Relaxed structures: BaSi

One point defect at a time was put into BaSi: Si vacancy; Ba vacancy. The perfect cell has 32 atoms. Its lattice was held, and the atoms relaxed.

BaSi (Pnma), relaxed in r2SCAN:
{"group": "Pnma", "cell": {"a": 9.405, "b": 4.135, "c": 6.437}, "sites": [["Ba", "4c", 0.1806, 0.75, 0.8995], ["Si", "4c", 0.0251, 0.75, 0.3986]]}

BaSi (Pnma), relaxed in r2SCAN+SOC:
{"group": "Pnma", "cell": {"a": 9.404, "b": 4.135, "c": 6.435}, "sites": [["Ba", "4c", 0.1806, 0.75, 0.8996], ["Si", "4c", 0.0251, 0.75, 0.3986]]}

A neutral Si vacancy in BaSi (Pnma), 32-atom cell, relaxed in r2SCAN:
31
Lattice="0 8.2696 6.437 0 -8.2696 6.437 9.4047 0 -6.437" pbc="T T T"
Si 9.19 -1.178 -3.801
Ba 7.679 -1.125 -0.666
Si 4.973 1.034 -0.659
Ba 7.679 3.192 -0.666
Ba 7.703 -5.178 -0.642
Si 4.934 -3.1 -0.642
Si 4.458 -1.025 0.653
Ba 1.639 1.034 0.741
Si 4.458 3.093 0.653
Ba 6.5 -7.236 2.535
Ba 6.398 1.034 2.544
Si 9.19 -5.025 2.636
Ba 6.423 -3.096 2.565
Si 9.193 -0.966 2.554
Si 9.193 3.033 2.554
Ba 6.423 5.164 2.565
Si 0.224 -3.214 3.841
Ba 3.014 -5.187 3.869
Ba 3.012 -1.104 3.865
Ba 3.012 3.171 3.865
Ba 3.014 7.255 3.869
Si 4.934 -3.102 5.795
Ba 7.703 -1.024 5.795
Si 4.889 1.034 5.757
Ba 1.684 1.034 7.044
Ba 1.676 -3.098 7.08
Si 4.446 -1.019 7.09
Si 4.446 3.086 7.09
Ba 1.676 5.165 7.08
Si 0.224 -2.988 10.278
Si 0.251 1.034 10.299

A neutral Si vacancy in BaSi (Pnma), 32-atom cell, relaxed in PBEsol:
31
Lattice="0 8.1405 6.3576 0 -8.1405 6.3576 9.2099 0 -6.3576" pbc="T T T"
Si 8.998 -1.134 -3.764
Ba 7.529 -1.098 -0.653
Si 4.853 1.018 -0.656
Ba 7.529 3.133 -0.653
Ba 7.558 -5.101 -0.613
Si 4.832 -3.054 -0.641
Si 4.366 -1.012 0.66
Ba 1.605 1.018 0.705
Si 4.366 3.047 0.66
Ba 6.345 -7.123 2.523
Ba 6.276 -3.048 2.544
Si 9.005 -0.957 2.508
Ba 6.257 1.018 2.531
Si 9.005 2.992 2.508
Ba 6.276 5.083 2.544
Si 8.998 -4.971 2.594
Ba 2.964 -5.102 3.809
Si 0.22 -3.154 3.803
Ba 2.957 -1.076 3.809
Ba 2.957 3.111 3.809
Ba 2.964 7.137 3.809
Si 4.832 -3.051 5.716
Ba 7.558 -1.005 5.745
Si 4.801 1.018 5.681
Ba 1.634 1.018 6.929
Ba 1.635 -3.048 6.979
Si 4.354 -1 7.015
Si 4.354 3.035 7.015
Ba 1.635 5.083 6.979
Si 0.22 -2.951 10.161
Si 0.248 1.018 10.186

A neutral Si vacancy in BaSi (Pnma), 32-atom cell, relaxed in r2SCAN+SOC:
31
Lattice="0 8.2699 6.4349 0 -8.2699 6.4349 9.4036 0 -6.4349" pbc="T T T"
Si 9.19 -1.176 -3.798
Ba 7.678 -1.126 -0.664
Si 4.973 1.034 -0.658
Ba 7.678 3.194 -0.664
Ba 7.702 -5.179 -0.642
Si 4.933 -3.101 -0.641
Si 4.457 -1.025 0.653
Ba 1.639 1.034 0.74
Si 4.457 3.093 0.653
Ba 6.498 -7.236 2.535
Ba 6.398 1.034 2.543
Si 9.19 -5.027 2.637
Ba 6.424 -3.097 2.565
Si 9.193 -0.966 2.552
Si 9.193 3.033 2.552
Ba 6.424 5.164 2.565
Si 0.224 -3.214 3.841
Ba 3.014 -5.188 3.867
Ba 3.013 -1.104 3.862
Ba 3.013 3.172 3.862
Ba 3.014 7.255 3.867
Si 4.933 -3.101 5.794
Ba 7.702 -1.024 5.793
Si 4.888 1.034 5.754
Ba 1.682 1.034 7.038
Ba 1.676 -3.098 7.078
Si 4.445 -1.018 7.088
Si 4.445 3.086 7.088
Ba 1.676 5.166 7.078
Si 0.224 -2.988 10.276
Si 0.252 1.034 10.295

A neutral Ba vacancy in BaSi (Pnma), 32-atom cell, relaxed in r2SCAN:
31
Lattice="0 8.2696 6.437 0 -8.2696 6.437 9.4047 0 -6.437" pbc="T T T"
Si 9.082 -1.038 -3.808
Si 4.963 -3.134 -0.69
Ba 7.817 -5.259 -0.618
Ba 7.731 -1.073 -0.632
Si 5.03 1.034 -0.61
Ba 7.731 3.14 -0.632
Si 4.559 -1.061 0.634
Si 4.559 3.128 0.634
Si 9.164 -1.074 2.508
Si 9.164 3.142 2.508
Ba 6.35 -7.236 2.616
Si 9.082 -5.164 2.629
Ba 6.374 -3.11 2.566
Ba 6.416 1.034 2.56
Ba 6.374 5.178 2.566
Ba 2.968 -0.96 3.775
Ba 2.968 3.027 3.775
Si 0.261 -3.102 3.873
Si 0.168 1.034 3.892
Si 0.261 5.17 3.873
Ba 2.922 -5.232 3.984
Ba 2.922 7.299 3.984
Si 4.963 -3.068 5.747
Ba 7.817 -0.943 5.819
Si 4.932 1.034 5.775
Ba 1.728 -3.217 7.116
Si 4.439 -1.033 7.07
Ba 1.686 1.034 7.056
Si 4.439 3.1 7.07
Ba 1.728 5.285 7.116
Si 0.188 1.034 10.198

A neutral Ba vacancy in BaSi (Pnma), 32-atom cell, relaxed in PBEsol:
31
Lattice="0 8.1405 6.3576 0 -8.1405 6.3576 9.2099 0 -6.3576" pbc="T T T"
Si 8.893 -1.021 -3.775
Si 4.854 -3.085 -0.694
Ba 7.657 -5.178 -0.602
Ba 7.583 -1.054 -0.615
Si 4.911 1.018 -0.606
Ba 7.583 3.089 -0.615
Si 4.47 -1.048 0.637
Si 4.47 3.083 0.637
Ba 6.232 -3.061 2.543
Si 8.981 -1.059 2.471
Ba 6.273 1.018 2.544
Si 8.981 3.095 2.471
Ba 6.232 5.096 2.543
Ba 6.2 -7.123 2.6
Si 8.893 -5.084 2.583
Ba 2.917 -0.946 3.728
Ba 2.917 2.981 3.728
Si 0.251 -3.052 3.838
Si 0.251 5.087 3.838
Ba 2.887 -5.148 3.903
Si 0.16 1.018 3.85
Ba 2.887 7.183 3.903
Si 4.854 -3.02 5.663
Si 4.828 1.018 5.698
Ba 7.657 -0.928 5.755
Ba 1.681 -3.169 7.018
Si 4.349 -1.019 6.994
Ba 1.638 1.018 6.952
Si 4.349 3.054 6.994
Ba 1.681 5.205 7.018
Si 0.182 1.018 10.085

A neutral Ba vacancy in BaSi (Pnma), 32-atom cell, relaxed in r2SCAN+SOC:
31
Lattice="0 8.2699 6.4349 0 -8.2699 6.4349 9.4036 0 -6.4349" pbc="T T T"
Si 9.08 -1.038 -3.808
Si 4.962 -3.135 -0.691
Ba 7.816 -5.259 -0.618
Ba 7.73 -1.074 -0.632
Si 5.032 1.034 -0.61
Ba 7.73 3.141 -0.632
Si 4.56 -1.061 0.635
Si 4.56 3.128 0.635
Si 9.164 -1.075 2.507
Si 9.164 3.142 2.507
Ba 6.349 -7.236 2.616
Si 9.08 -5.165 2.627
Ba 6.373 -3.111 2.565
Ba 6.417 1.034 2.559
Ba 6.373 5.178 2.565
Ba 2.968 -0.959 3.774
Ba 2.968 3.027 3.774
Si 0.262 -3.102 3.871
Si 0.166 1.034 3.892
Si 0.262 5.169 3.871
Ba 2.921 -5.232 3.984
Ba 2.921 7.3 3.984
Si 4.962 -3.068 5.744
Ba 7.816 -0.943 5.817
Si 4.931 1.034 5.772
Ba 1.727 -3.218 7.114
Si 4.438 -1.032 7.068
Ba 1.685 1.034 7.053
Si 4.438 3.1 7.068
Ba 1.727 5.285 7.114
Si 0.189 1.034 10.195
